Relaxed structures: Nb4WCr3N4

In Nb4WCr3N4, every Nb atom was replaced by V or Ta. Each began in the structure of Nb4WCr3N4, and the atoms and the lattice relaxed within its symmetry.

V4WCr3N4 (Amm2), relaxed in PBEsol:
{"group": "Amm2", "cell": {"a": 2.86, "b": 5.712, "c": 14.403}, "sites": [["Cr", "2b", 0.5, 0, 0.2969], ["Cr", "4d", 0, 0.239, 0.1996], ["N", "2b", 0.5, 0, 0.4325], ["N", "2b", 0.5, 0, 0.937], ["N", "4d", 0, 0.2486, 0.567], ["V", "2b", 0.5, 0, 0.0803], ["V", "2b", 0.5, 0, 0.5824], ["V", "4d", 0, 0.2426, 0.4212], ["W", "2b", 0.5, 0, 0.7953]]}

V4WCr3N4 (Amm2), relaxed in HSE06:
{"group": "Amm2", "cell": {"a": 2.846, "b": 5.701, "c": 14.424}, "sites": [["Cr", "2b", 0.5, 0, 0.297], ["Cr", "4d", 0, 0.2392, 0.2], ["N", "2b", 0.5, 0, 0.4332], ["N", "2b", 0.5, 0, 0.937], ["N", "4d", 0, 0.2486, 0.566], ["V", "2b", 0.5, 0, 0.0843], ["V", "2b", 0.5, 0, 0.586], ["V", "4d", 0, 0.2421, 0.4177], ["W", "2b", 0.5, 0, 0.7951]]}

Ta4WCr3N4 (Amm2), relaxed in PBEsol:
{"group": "Amm2", "cell": {"a": 3.015, "b": 6.019, "c": 14.83}, "sites": [["Cr", "2b", 0.5, 0, 0.294], ["Cr", "4d", 0, 0.2421, 0.2036], ["N", "2b", 0.5, 0, 0.4328], ["N", "2b", 0.5, 0, 0.937], ["N", "4d", 0, 0.2492, 0.5669], ["Ta", "2b", 0.5, 0, 0.0876], ["Ta", "2b", 0.5, 0, 0.5878], ["Ta", "4d", 0, 0.2465, 0.4141], ["W", "2b", 0.5, 0, 0.7916]]}

Ta4WCr3N4 (Amm2), relaxed in HSE06:
{"group": "Amm2", "cell": {"a": 3.009, "b": 6.01, "c": 14.935}, "sites": [["Cr", "2b", 0.5, 0, 0.2938], ["Cr", "4d", 0, 0.2423, 0.2042], ["N", "2b", 0.5, 0, 0.4348], ["N", "2b", 0.5, 0, 0.9366], ["N", "4d", 0, 0.2496, 0.5655], ["Ta", "2b", 0.5, 0, 0.0895], ["Ta", "2b", 0.5, 0, 0.5895], ["Ta", "4d", 0, 0.2451, 0.413], ["W", "2b", 0.5, 0, 0.7906]]}

V4WCr3N4 (Amm2), held on the lattice of Nb4WCr3N4, relaxed in r2SCAN:
{"group": "Amm2", "cell": {"a": 3.034, "b": 6.06, "c": 14.948}, "sites": [["Cr", "2b", 0.5, 0, 0.2958], ["Cr", "4d", 0, 0.2416, 0.2011], ["N", "2b", 0.5, 0, 0.4295], ["N", "2b", 0.5, 0, 0.9332], ["N", "4d", 0, 0.2476, 0.5701], ["V", "2b", 0.5, 0, 0.0805], ["V", "2b", 0.5, 0, 0.5845], ["V", "4d", 0, 0.2364, 0.4193], ["W", "2b", 0.5, 0, 0.7954]]}

V4WCr3N4 (Amm2), held on the lattice of Nb4WCr3N4, relaxed in PBEsol:
{"group": "Amm2", "cell": {"a": 3.023, "b": 6.035, "c": 14.796}, "sites": [["Cr", "2b", 0.5, 0, 0.2963], ["Cr", "4d", 0, 0.2413, 0.2004], ["N", "2b", 0.5, 0, 0.4302], ["N", "2b", 0.5, 0, 0.9338], ["N", "4d", 0, 0.2479, 0.5697], ["V", "2b", 0.5, 0, 0.0763], ["V", "2b", 0.5, 0, 0.5808], ["V", "4d", 0, 0.2351, 0.4235], ["W", "2b", 0.5, 0, 0.7956]]}

V4WCr3N4 (Amm2), held on the lattice of Nb4WCr3N4, relaxed in HSE06:
{"group": "Amm2", "cell": {"a": 3.011, "b": 6.019, "c": 14.893}, "sites": [["Cr", "2b", 0.5, 0, 0.2966], ["Cr", "4d", 0, 0.2408, 0.201], ["N", "2b", 0.5, 0, 0.4292], ["N", "2b", 0.5, 0, 0.9329], ["N", "4d", 0, 0.2484, 0.57], ["V", "2b", 0.5, 0, 0.085], ["V", "2b", 0.5, 0, 0.587], ["V", "4d", 0, 0.2395, 0.416], ["W", "2b", 0.5, 0, 0.7951]]}
